Crystal record: Ga2Al5As5Bi2 (R3m)

This crystal was built from Ga2Al5As5Sb2 (R3m; itself made from AlAs by substitution) by replacing Sb by Bi.

r2SCAN: meta-GGA DFT, gave the structure
PBEsol: plane-wave DFT, relaxed for itself

Computing times, on virtual CPUs of a shared AMD EPYC server
Method | k-points | One run
r2SCAN | 9×9×9 | 3.9 min on 2 CPUs
PBEsol | 9×9×9 | 2.4 min on 2 CPUs
HSE06 | 9×9×9 | 3.8 min on 16 CPUs
One run is the wall time to compute the 14-atom cell from scratch, at fixed geometry with those k-points, plus any analysis of its bands, orbitals and charges, which differs between methods.

For the thermal conductivity, force constants were fitted to randomly displaced supercells, with k-meshes of their own, for the phonons' Boltzmann equation with three-phonon, four-phonon and isotope scattering. The crystal is perfect, ordered and at its 0 K volume, and conduction and scattering by electrons are left out. With r2SCAN or PBEsol, half of about 90 measured crystals came within a fifth and nine in ten within a factor of 2, not counting the softest and most anharmonic, for which no value is given. Where a gap was too narrow for Born charges, long-range dipole forces are left out, which in tests changed a value by up to about 10%. A random alloy can conduct several times less than an ordered one, and tens of times less if its masses differ widely.

The crystal is trigonal (R3m). Its primitive cell in POSCAR format:
Ga2Al5As5Bi2
1.0
4.1417 0 0
-2.0708 -3.5868 0
0 2.3912 -23.7878
Al Ga As Bi
5 2 5 2
Direct
0.4345 0.869 0.3035
0.1464 0.2929 0.4393
0.8583 0.7167 0.575
0.5703 0.1405 0.7108
0.2822 0.5645 0.8467
0.9939 0.9878 0.9817
0.7139 0.4278 0.1416
0.1118 0.2236 0.3354
0.8238 0.6476 0.4713
0.5357 0.0714 0.6071
0.2477 0.4953 0.743
0.9595 0.9191 0.8786
0.676 0.352 0.028
0.396 0.7919 0.1879

At 0 K, r2SCAN finds no imaginary vibration at the zone centre, though PBEsol finds a vibration that is very soft or unstable.

Property | Method and value
Formation energy (eV/atom) | r2SCAN gives −0.392, PBEsol gives −0.238
Volume per atom (Å³) | r2SCAN gives 25.24, PBEsol gives 25.12
Mean lattice thermal conductivity at 300 K (W/(m K)) | r2SCAN gives 14.8
Bulk modulus (GPa) | PBEsol gives 60

It has no band gap in r2SCAN. It has none in HSE06 either.